Relaxed structures: HfZrO4

Biaxial strain was applied to HfZrO4 in the (001) plane. Positive strain is tensile. Indices refer to the conventional cell of the ordered crystal (Pmmn). On the tetragonal axes of the simpler crystal in which Zr and Hf aren't told apart, (001) is of the type {001}. The atoms and the rest of the lattice relaxed, so that the only stress is the imposed one.

HfZrO4 (Pmmn), +0.8% biaxial strain in the (001) plane, relaxed in PBE (VASP):
{"group": "Pmmn", "origin": 2, "cell": {"a": 3.634, "b": 3.634, "c": 10.476}, "sites": [["Hf", "2a", 0.25, 0.25, 0.6242], ["O", "2b", 0.25, 0.75, 0.0285], ["O", "2b", 0.25, 0.75, 0.2803], ["O", "2b", 0.25, 0.75, 0.5285], ["O", "2b", 0.25, 0.75, 0.7767], ["Zr", "2a", 0.25, 0.25, 0.1258]]}

HfZrO4 (Pmmn), +1.6% biaxial strain in the (001) plane, relaxed in PBE (VASP):
{"group": "Pmmn", "origin": 2, "cell": {"a": 3.663, "b": 3.663, "c": 10.447}, "sites": [["Hf", "2a", 0.25, 0.25, 0.6242], ["O", "2b", 0.25, 0.75, 0.0292], ["O", "2b", 0.25, 0.75, 0.2809], ["O", "2b", 0.25, 0.75, 0.5292], ["O", "2b", 0.25, 0.75, 0.7774], ["Zr", "2a", 0.25, 0.25, 0.1258]]}

HfZrO4 (Pmmn), +2.4% biaxial strain in the (001) plane, relaxed in PBE (VASP):
{"group": "Pmmn", "origin": 2, "cell": {"a": 3.692, "b": 3.692, "c": 10.421}, "sites": [["Hf", "2a", 0.25, 0.25, 0.6242], ["O", "2b", 0.25, 0.75, 0.0299], ["O", "2b", 0.25, 0.75, 0.2817], ["O", "2b", 0.25, 0.75, 0.53], ["O", "2b", 0.25, 0.75, 0.7782], ["Zr", "2a", 0.25, 0.25, 0.1258]]}

HfZrO4 (Pmmn), +2.4% biaxial strain in the (001) plane, other dimensions held, relaxed in PBE (VASP):
{"group": "Pmmn", "origin": 2, "cell": {"a": 3.692, "b": 3.692, "c": 10.509}, "sites": [["Hf", "2a", 0.25, 0.25, 0.6242], ["O", "2b", 0.25, 0.75, 0.0313], ["O", "2b", 0.25, 0.75, 0.283], ["O", "2b", 0.25, 0.75, 0.5313], ["O", "2b", 0.25, 0.75, 0.7795], ["Zr", "2a", 0.25, 0.25, 0.1258]]}
